Relaxed structures: SrLa2Cu3Ag3

A uniaxial stress strained SrLa2Cu3Ag3 along [11-20]. Positive strain is tensile. The atoms and the rest of the lattice relaxed, so that the only stress is the imposed one.

SrLa2Cu3Ag3 (P-62m), -1.6% uniaxial strain along [11-20], relaxed in r2SCAN (VASP):
{"group": "Amm2", "cell": {"a": 3.944, "b": 13.738, "c": 7.724}, "sites": [["Ag", "2b", 0.5, 0, 0.3296], ["Ag", "4e", 0.5, 0.1652, 0.834], ["Cu", "2b", 0.5, 0, 0.6623], ["Cu", "4e", 0.5, 0.1695, 0.1718], ["La", "4d", 0, 0.1664, 0.4988], ["Sr", "2a", 0, 0, 0.9989]]}

SrLa2Cu3Ag3 (P-62m), -1.6% uniaxial strain along [11-20], relaxed in PBEsol (VASP):
{"group": "Amm2", "cell": {"a": 3.839, "b": 13.63, "c": 7.668}, "sites": [["Ag", "2b", 0.5, 0, 0.3299], ["Ag", "4e", 0.5, 0.1654, 0.8338], ["Cu", "2b", 0.5, 0, 0.6624], ["Cu", "4e", 0.5, 0.1694, 0.1717], ["La", "4d", 0, 0.1665, 0.499], ["Sr", "2a", 0, 0, 0.9988]]}

SrLa2Cu3Ag3 (P-62m), -0.8% uniaxial strain along [11-20], relaxed in r2SCAN (VASP):
{"group": "Amm2", "cell": {"a": 3.936, "b": 13.666, "c": 7.787}, "sites": [["Ag", "2b", 0.5, 0, 0.33], ["Ag", "4e", 0.5, 0.1652, 0.8344], ["Cu", "2b", 0.5, 0, 0.6612], ["Cu", "4e", 0.5, 0.1697, 0.1708], ["La", "4d", 0, 0.1666, 0.4994], ["Sr", "2a", 0, 0, 0.9995]]}

SrLa2Cu3Ag3 (P-62m), -0.8% uniaxial strain along [11-20], relaxed in PBEsol (VASP):
{"group": "Amm2", "cell": {"a": 3.83, "b": 13.564, "c": 7.73}, "sites": [["Ag", "2b", 0.5, 0, 0.3305], ["Ag", "4e", 0.5, 0.1654, 0.8341], ["Cu", "2b", 0.5, 0, 0.6616], ["Cu", "4e", 0.5, 0.1695, 0.1706], ["La", "4d", 0, 0.1666, 0.4995], ["Sr", "2a", 0, 0, 0.9994]]}

SrLa2Cu3Ag3 (P-62m), +0.8% uniaxial strain along [11-20], relaxed in r2SCAN (VASP):
{"group": "Amm2", "cell": {"a": 3.921, "b": 13.527, "c": 7.913}, "sites": [["Ag", "2b", 0.5, 0, 0.6691], ["Ag", "4e", 0.5, 0.1653, 0.1649], ["Cu", "2b", 0.5, 0, 0.3403], ["Cu", "4e", 0.5, 0.1698, 0.8313], ["La", "4d", 0, 0.1668, 0.4994], ["Sr", "2a", 0, 0, 0.9995]]}

SrLa2Cu3Ag3 (P-62m), +0.8% uniaxial strain along [11-20], relaxed in PBEsol (VASP):
{"group": "Amm2", "cell": {"a": 3.814, "b": 13.431, "c": 7.855}, "sites": [["Ag", "2b", 0.5, 0, 0.6686], ["Ag", "4e", 0.5, 0.1655, 0.1651], ["Cu", "2b", 0.5, 0, 0.3399], ["Cu", "4e", 0.5, 0.1697, 0.8315], ["La", "4d", 0, 0.1668, 0.4994], ["Sr", "2a", 0, 0, 0.9994]]}

SrLa2Cu3Ag3 (P-62m), +1.6% uniaxial strain along [11-20], relaxed in r2SCAN (VASP):
{"group": "Amm2", "cell": {"a": 3.915, "b": 13.458, "c": 7.976}, "sites": [["Ag", "2b", 0.5, 0, 0.6687], ["Ag", "4e", 0.5, 0.1654, 0.1647], ["Cu", "2b", 0.5, 0, 0.3408], ["Cu", "4e", 0.5, 0.1699, 0.8325], ["La", "4d", 0, 0.1668, 0.4987], ["Sr", "2a", 0, 0, 0.9989]]}

SrLa2Cu3Ag3 (P-62m), +1.6% uniaxial strain along [11-20], relaxed in PBEsol (VASP):
{"group": "Amm2", "cell": {"a": 3.806, "b": 13.366, "c": 7.917}, "sites": [["Ag", "2b", 0.5, 0, 0.6682], ["Ag", "4e", 0.5, 0.1656, 0.1648], ["Cu", "2b", 0.5, 0, 0.3405], ["Cu", "4e", 0.5, 0.1698, 0.8326], ["La", "4d", 0, 0.1668, 0.4989], ["Sr", "2a", 0, 0, 0.9989]]}

SrLa2Cu3Ag3 (P-62m), +1.6% uniaxial strain along [11-20], other dimensions held, relaxed in r2SCAN (VASP):
{"group": "Amm2", "cell": {"a": 3.928, "b": 13.597, "c": 7.976}, "sites": [["Ag", "2b", 0.5, 0, 0.6686], ["Ag", "4e", 0.5, 0.1655, 0.1651], ["Cu", "2b", 0.5, 0, 0.3403], ["Cu", "4e", 0.5, 0.1699, 0.8315], ["La", "4d", 0, 0.1668, 0.4993], ["Sr", "2a", 0, 0, 0.9993]]}

SrLa2Cu3Ag3 (P-62m), +1.6% uniaxial strain along [11-20], other dimensions held, relaxed in PBEsol (VASP):
{"group": "Amm2", "cell": {"a": 3.822, "b": 13.498, "c": 7.917}, "sites": [["Ag", "2b", 0.5, 0, 0.6681], ["Ag", "4e", 0.5, 0.1658, 0.1653], ["Cu", "2b", 0.5, 0, 0.3401], ["Cu", "4e", 0.5, 0.1697, 0.8317], ["La", "4d", 0, 0.1668, 0.4993], ["Sr", "2a", 0, 0, 0.9992]]}
